Relaxed structures: HfTa3O8

A uniaxial stress strained HfTa3O8 along [010]. Positive strain is tensile. Indices refer to the conventional cell of the ordered crystal (Pmmm). On the tetragonal axes of the simpler crystal in which Ta and Hf aren't told apart, [010] is of the type <110>. The atoms and the rest of the lattice relaxed, so that the only stress is the imposed one.

HfTa3O8 (Pmmm), -1.5% uniaxial strain along [010], relaxed in PBEsol:
{"group": "Pmmm", "cell": {"a": 3.007, "b": 6.792, "c": 6.941}, "sites": [["Hf", "1d", 0.5, 0, 0.5], ["O", "2m", 0, 0.2924, 0], ["O", "2n", 0, 0.2055, 0.5], ["O", "2s", 0.5, 0, 0.2006], ["O", "2t", 0.5, 0.5, 0.2913], ["Ta", "1a", 0, 0, 0], ["Ta", "1f", 0.5, 0.5, 0], ["Ta", "1g", 0, 0.5, 0.5]]}

HfTa3O8 (Pmmm), -3% uniaxial strain along [010], relaxed in PBEsol:
{"group": "Pmmm", "cell": {"a": 3.042, "b": 6.688, "c": 6.919}, "sites": [["Hf", "1d", 0.5, 0, 0.5], ["O", "2m", 0, 0.2948, 0], ["O", "2n", 0, 0.2034, 0.5], ["O", "2s", 0.5, 0, 0.1994], ["O", "2t", 0.5, 0.5, 0.2925], ["Ta", "1a", 0, 0, 0], ["Ta", "1f", 0.5, 0.5, 0], ["Ta", "1g", 0, 0.5, 0.5]]}

HfTa3O8 (Pmmm), -4.5% uniaxial strain along [010], relaxed in PBEsol:
{"group": "Pmmm", "cell": {"a": 3.079, "b": 6.585, "c": 6.894}, "sites": [["Hf", "1d", 0.5, 0, 0.5], ["O", "2m", 0, 0.2975, 0], ["O", "2n", 0, 0.2013, 0.5], ["O", "2s", 0.5, 0, 0.1982], ["O", "2t", 0.5, 0.5, 0.2939], ["Ta", "1a", 0, 0, 0], ["Ta", "1f", 0.5, 0.5, 0], ["Ta", "1g", 0, 0.5, 0.5]]}

HfTa3O8 (Pmmm), -4.5% uniaxial strain along [010], other dimensions held, relaxed in PBEsol:
{"group": "Pmmm", "cell": {"a": 2.973, "b": 6.585, "c": 6.962}, "sites": [["Hf", "1d", 0.5, 0, 0.5], ["O", "2m", 0, 0.294, 0], ["O", "2n", 0, 0.2048, 0.5], ["O", "2s", 0.5, 0, 0.2027], ["O", "2t", 0.5, 0.5, 0.2897], ["Ta", "1a", 0, 0, 0], ["Ta", "1f", 0.5, 0.5, 0], ["Ta", "1g", 0, 0.5, 0.5]]}
